Ta2Mo2CN3 (Pmm2)

The starting structure is that of MoN (P6_3/mmc), with 1/4 of the N replaced by C and 1/2 of the Mo replaced by Ta in one ordered arrangement.

The geometry is from r2SCAN (our DFT code, 500 eV cutoff) under symmetry constraints. Values from PBEsol (our DFT code) and the machine-learned potential MACE-MPA-0 follow a separate relaxation.

Computing times, on virtual CPUs of a shared AMD EPYC server
Method | k-points | One run
r2SCAN (our DFT code) | 14×7×8 | 86 s on 1 CPU
PBEsol (our DFT code) | 14×7×8 | 60 s on 1 CPU
OFR2 (VASP) | 14×7×8 | not given
SCAN (VASP) | 14×7×8 | not given
HSE06 (our DFT code) | 11×6×7 | 87 s on 4 CPUs
HSE12s (our DFT code) | 11×6×7 | 1.8 min on 4 CPUs
MACE-MPA-0 | n/a | under 1 s on 1 CPU
PBEsol+DMFT (w2dynamics) | 14×8×8 | not given
One run is the wall time to compute the 8-atom cell from scratch, at fixed geometry with those k-points, plus any analysis of its bands, orbitals and charges, which differs between methods. DMFT's k-points and times are for primitive cells, which can have fewer atoms, and one run covers its bands and all the iterations of its loop.

The formation energy's elemental references include diamond-cubic C. The resistivity is only the part that phonons cause in a perfect, ordered crystal, by the Boltzmann equation with harmonic phonons and no thermal expansion. In tests, half of 74 compounds measured 1.1 to 2 times r2SCAN's value, or 1.2 to 2.1 times PBEsol's, in part from their defects. A quarter measured more, carbides often several times as much, and a few about a third less than was computed. Spin-orbit coupling is left out, and can matter with Ta: in tests with Ta, W, Re, Ir and Pt, leaving it out put the resistivity 4 to 36% low. The mean over directions is the inverse of the mean conductivity, and is near a polycrystal's value.

Method | Formation energy (eV/atom) | Volume per atom (Å³) | Resistivity from phonons at 300 K (mean over directions), in μΩ cm | Bulk modulus (GPa)
r2SCAN | −0.679 | 10.50 | 25.4 | n/a
PBEsol | −0.737 | 10.32 | 17.3 | 360
MACE-MPA-0 | −0.576 | 10.61 | n/a | 384

It has no band gap in r2SCAN, and the states at the Fermi level are mainly Mo d and Ta d. It has none in HSE06 or HSE12s either. Dynamical mean-field theory (PBEsol+DMFT in w2dynamics; U = 3.7 eV and J = 0.53 eV on Mo d; a static U of 6 eV on N p) describes the paramagnet at 600 K. Such results depend on U and J, and some true Mott insulators stay metals. The paramagnet is a Fermi liquid. It has a mass enhancement of 1.1 and no large unscreened d moment.

At 0 K, r2SCAN finds no imaginary vibration in a supercell of 128 atoms.

Orthorhombic, Pmm2 (No. 25), with a = 2.921 Å, b = 5.758 Å, c = 4.994 Å
C 1a (0, 0, 0.661)
N 1c (1/2, 0, 0.163), 1d (1/2, 1/2, 0.836), 1b (0, 1/2, 0.334)
Mo 2h (1/2, 0.247, 0.504)
Ta 2g (0, 0.249, 0.000)